Relaxed structures: TiNb2CN2

Films of TiNb2CN2 with (110) faces were cut to different thicknesses. Each has the bulk's composition, and bare surfaces. Indices refer to the conventional cell of the ordered crystal (I4/mmm). The in-plane lattice was held at the bulk's, and all atoms relaxed.

TiNb2CN2 (I4/mmm), relaxed in PBEsol:
{"group": "I4/mmm", "cell": {"a": 3.075, "c": 13.178}, "sites": [["C", "2b", 0, 0, 0.5], ["N", "4e", 0, 0, 0.1663], ["Nb", "4e", 0, 0, 0.3433], ["Ti", "2a", 0, 0, 0]]}

The (110) surface of TiNb2CN2 (I4/mmm), 4.3 Å film, relaxed in r2SCAN:
12
Lattice="4.3749 0 0 -2.1875 6.6608 0 0 0 15.1741" pbc="T T F"
C 0 0 6.389
N 2.187 2.2 6.45
N 0 4.46 6.45
Ti 2.187 0 6.594
Nb 0 2.092 6.621
Nb 2.187 4.569 6.621
Ti 0 0 8.58
Nb 2.187 2.092 8.554
Nb 0 4.569 8.554
N 0 2.2 8.724
N 2.187 4.46 8.724
C 2.187 0 8.785

The (110) surface of TiNb2CN2 (I4/mmm), 4.3 Å film, relaxed in PBEsol:
12
Lattice="4.3484 0 0 -2.1742 6.5887 0 0 0 15.1741" pbc="T T F"
C 0 0 6.417
N 2.174 2.167 6.445
N 0 4.422 6.445
Ti 2.174 0 6.596
Nb 0 2.101 6.626
Nb 2.174 4.488 6.626
Nb 2.174 2.101 8.548
Nb 0 4.488 8.548
Ti 0 0 8.578
N 0 2.167 8.729
N 2.174 4.422 8.729
C 2.174 0 8.757

The (110) surface of TiNb2CN2 (I4/mmm), 6.5 Å film, relaxed in r2SCAN:
18
Lattice="4.3749 0 0 -2.1875 6.6608 0 0 0 17.3481" pbc="T T F"
C 0 0 6.407
N 2.187 2.206 6.401
N 0 4.455 6.401
Ti 2.187 0 6.631
Nb 0 2.106 6.644
Nb 2.187 4.555 6.644
Ti 0 0 8.674
C 2.187 0 8.674
N 0 2.16 8.674
Nb 2.187 2.177 8.674
Nb 0 4.483 8.674
N 2.187 4.501 8.674
Ti 2.187 0 10.718
Nb 0 2.106 10.704
Nb 2.187 4.555 10.704
C 0 0 10.941
N 2.187 2.206 10.947
N 0 4.455 10.947

The (110) surface of TiNb2CN2 (I4/mmm), 6.5 Å film, relaxed in PBEsol:
18
Lattice="4.3484 0 0 -2.1742 6.5887 0 0 0 17.3481" pbc="T T F"
C 0 0 6.425
N 2.174 2.178 6.409
N 0 4.411 6.409
Ti 2.174 0 6.637
Nb 0 2.107 6.654
Nb 2.174 4.482 6.654
Ti 0 0 8.674
C 2.174 0 8.674
N 0 2.128 8.674
Nb 2.174 2.171 8.674
Nb 0 4.418 8.674
N 2.174 4.46 8.674
Ti 2.174 0 10.711
Nb 0 2.107 10.694
Nb 2.174 4.482 10.694
C 0 0 10.923
N 2.174 2.178 10.94
N 0 4.411 10.94

The (110) surface of TiNb2CN2 (I4/mmm), 8.7 Å film, relaxed in r2SCAN:
24
Lattice="4.3749 0 0 -2.1875 6.6608 0 0 0 19.5222" pbc="T T F"
C 0 0 6.36
N 2.187 2.208 6.367
N 0 4.453 6.367
Ti 2.187 0 6.572
Nb 0 2.107 6.581
Nb 2.187 4.553 6.581
Nb 2.187 2.095 8.558
Nb 0 4.565 8.558
Ti 0 0 8.665
C 2.187 0 8.666
N 0 2.213 8.686
N 2.187 4.448 8.686
N 2.187 2.213 10.836
N 0 4.448 10.836
C 0 0 10.856
Ti 2.187 0 10.858
Nb 0 2.095 10.964
Nb 2.187 4.565 10.964
Ti 0 0 12.95
Nb 2.187 2.107 12.942
Nb 0 4.553 12.942
C 2.187 0 13.162
N 0 2.208 13.155
N 2.187 4.453 13.155

The (110) surface of TiNb2CN2 (I4/mmm), 8.7 Å film, relaxed in PBEsol:
24
Lattice="4.3484 0 0 -2.1742 6.5887 0 0 0 19.5222" pbc="T T F"
C 0 0 6.414
N 2.174 2.166 6.376
N 0 4.422 6.376
Ti 2.174 0 6.599
Nb 0 2.121 6.612
Nb 2.174 4.468 6.612
Nb 2.174 2.121 8.579
Nb 0 4.468 8.579
Ti 0 0 8.692
C 2.174 0 8.667
N 0 2.167 8.698
N 2.174 4.421 8.698
Ti 2.174 0 10.83
N 2.174 2.167 10.824
N 0 4.421 10.824
C 0 0 10.855
Nb 0 2.121 10.943
Nb 2.174 4.468 10.943
Ti 0 0 12.923
Nb 2.174 2.121 12.91
Nb 0 4.468 12.91
C 2.174 0 13.108
N 0 2.166 13.146
N 2.174 4.422 13.146
